Relaxed structures: Ta4N5

Films of Ta4N5 with (100) faces were cut to different thicknesses. Each has the bulk's composition, and bare surfaces. The in-plane lattice was held at the bulk's, and all atoms relaxed.

The (100) surface of Ta4N5 (I4/m), 3.4 Å film, relaxed in r2SCAN:
9
Lattice="4.2691 0 0 0 6.8604 0 0 0 15.9387" pbc="T T F"
N 2.135 0.588 6.584
Ta 0 0.506 6.809
N 0 5.355 7.194
Ta 2.135 5.27 7.548
N 2.135 3.43 7.969
Ta 2.135 1.59 8.391
N 0 1.505 8.745
Ta 0 6.354 9.129
N 2.135 6.273 9.355

The (100) surface of Ta4N5 (I4/m), 3.4 Å film, relaxed in PBEsol:
9
Lattice="4.2591 0 0 0 6.8209 0 0 0 15.9387" pbc="T T F"
N 2.13 0.568 6.564
Ta 0 0.489 6.795
N 0 5.313 7.251
Ta 2.13 5.258 7.57
N 2.13 3.41 7.969
Ta 2.13 1.563 8.369
N 0 1.508 8.688
Ta 0 6.332 9.144
N 2.13 6.253 9.374

The (100) surface of Ta4N5 (I4/m), 6.8 Å film, relaxed in r2SCAN:
18
Lattice="4.2691 0 0 0 6.8604 0 0 0 19.3492" pbc="T T F"
N 2.135 0.573 6.637
Ta 0 0.526 6.834
N 0 5.414 7.054
Ta 2.135 5.265 7.402
N 2.135 3.424 7.995
N 0 1.437 8.625
Ta 2.135 1.571 8.671
Ta 0 6.146 9.253
N 2.135 6.167 9.258
N 0 4.124 10.091
Ta 2.135 4.145 10.096
Ta 0 1.86 10.678
N 2.135 1.993 10.724
N 0 0.007 11.354
Ta 0 5.025 11.947
N 2.135 4.877 12.296
Ta 2.135 2.904 12.515
N 0 2.857 12.712

The (100) surface of Ta4N5 (I4/m), 6.8 Å film, relaxed in PBEsol:
18
Lattice="4.2591 0 0 0 6.8209 0 0 0 19.3492" pbc="T T F"
N 2.13 0.573 6.635
Ta 0 0.526 6.844
N 0 5.385 7.111
Ta 2.13 5.259 7.426
N 2.13 3.396 7.98
N 0 1.424 8.626
Ta 2.13 1.55 8.672
Ta 0 6.115 9.296
N 2.13 6.147 9.277
N 0 4.084 10.072
Ta 2.13 4.117 10.053
Ta 0 1.86 10.678
N 2.13 1.987 10.723
N 0 0.014 11.369
Ta 0 4.973 11.923
N 2.13 4.846 12.239
Ta 2.13 2.884 12.505
N 0 2.837 12.714

The (100) surface of Ta4N5 (I4/m), 10.2 Å film, relaxed in r2SCAN:
27
Lattice="4.2691 0 0 0 6.8604 0 0 0 22.7596" pbc="T T F"
N 2.135 0.564 6.553
Ta 0 0.536 6.784
N 0 5.451 7.075
Ta 2.135 5.328 7.413
N 2.135 3.419 7.906
N 0 1.377 8.588
Ta 2.135 1.607 8.575
Ta 0 6.114 9.307
N 2.135 6.244 9.299
Ta 2.135 4.151 9.922
N 0 4.108 10.159
Ta 0 1.883 10.619
N 2.135 2.082 10.688
N 0 0 11.38
N 2.135 4.779 12.072
Ta 0 4.977 12.141
N 0 2.752 12.601
Ta 2.135 2.71 12.837
N 2.135 0.617 13.461
Ta 0 0.747 13.453
Ta 2.135 5.253 14.185
N 0 5.484 14.172
N 2.135 3.441 14.853
Ta 2.135 1.532 15.347
N 0 1.41 15.685
Ta 0 6.325 15.976
N 2.135 6.296 16.207

The (100) surface of Ta4N5 (I4/m), 10.2 Å film, relaxed in PBEsol:
27
Lattice="4.2591 0 0 0 6.8209 0 0 0 22.7596" pbc="T T F"
N 2.13 0.543 6.573
Ta 0 0.511 6.807
N 0 5.38 7.116
Ta 2.13 5.3 7.438
N 2.13 3.41 7.978
N 0 1.391 8.583
Ta 2.13 1.564 8.606
Ta 0 6.093 9.322
N 2.13 6.176 9.32
Ta 2.13 4.118 10.009
N 0 4.085 10.162
Ta 0 1.882 10.607
N 2.13 2.022 10.687
N 0 0 11.38
N 2.13 4.799 12.073
Ta 0 4.939 12.152
N 0 2.736 12.598
Ta 2.13 2.703 12.751
N 2.13 0.645 13.44
Ta 0 0.728 13.437
Ta 2.13 5.257 14.154
N 0 5.429 14.177
N 2.13 3.411 14.782
Ta 2.13 1.521 15.321
N 0 1.441 15.643
Ta 0 6.31 15.953
N 2.13 6.278 16.186

The (100) surface of Ta4N5 (I4/m), 13.6 Å film, relaxed in r2SCAN:
36
Lattice="4.2691 0 0 0 6.8604 0 0 0 26.1701" pbc="T T F"
N 2.135 0.618 6.517
Ta 0 0.598 6.749
N 0 5.543 7.108
Ta 2.135 5.367 7.409
N 2.135 3.439 7.826
N 0 1.342 8.557
Ta 2.135 1.656 8.573
N 2.135 6.269 9.302
Ta 0 6.099 9.366
Ta 2.135 4.137 9.854
N 0 4.081 10.088
Ta 0 1.949 10.615
N 2.135 2.098 10.728
N 0 6.851 11.372
N 2.135 4.742 12.004
Ta 0 4.935 12.107
N 0 2.775 12.632
Ta 2.135 2.723 12.861
Ta 0 0.707 13.309
N 2.135 0.655 13.538
Ta 2.135 5.356 14.063
N 0 5.548 14.166
N 2.135 3.44 14.798
N 0 1.332 15.442
Ta 2.135 1.482 15.555
N 2.135 6.209 16.082
Ta 0 6.154 16.316
Ta 2.135 4.191 16.804
N 0 4.022 16.868
Ta 0 1.774 17.597
N 2.135 2.088 17.613
N 0 6.852 18.344
Ta 0 4.924 18.761
N 2.135 4.748 19.062
Ta 2.135 2.832 19.421
N 0 2.812 19.653

The (100) surface of Ta4N5 (I4/m), 13.6 Å film, relaxed in PBEsol:
36
Lattice="4.2591 0 0 0 6.8209 0 0 0 26.1701" pbc="T T F"
N 2.13 0.622 6.519
Ta 0 0.563 6.777
N 0 5.438 7.225
Ta 2.13 5.445 7.431
N 2.13 3.464 7.924
N 0 1.329 8.574
Ta 2.13 1.654 8.575
N 2.13 6.234 9.332
Ta 0 6.056 9.401
Ta 2.13 4.129 9.951
N 0 4.056 10.097
Ta 0 1.949 10.627
N 2.13 2.057 10.71
N 0 0.011 11.393
N 2.13 4.765 12.019
Ta 0 4.912 12.108
N 0 2.757 12.643
Ta 2.13 2.705 12.814
Ta 0 0.705 13.357
N 2.13 0.653 13.527
Ta 2.13 5.319 14.062
N 0 5.467 14.151
N 2.13 3.4 14.777
N 0 1.353 15.46
Ta 2.13 1.462 15.543
N 2.13 6.176 16.073
Ta 0 6.102 16.219
N 0 3.997 16.838
Ta 2.13 4.176 16.769
Ta 0 1.756 17.595
N 2.13 2.081 17.596
N 0 6.768 18.246
Ta 0 4.786 18.739
N 2.13 4.793 18.945
Ta 2.13 2.847 19.393
N 0 2.788 19.651
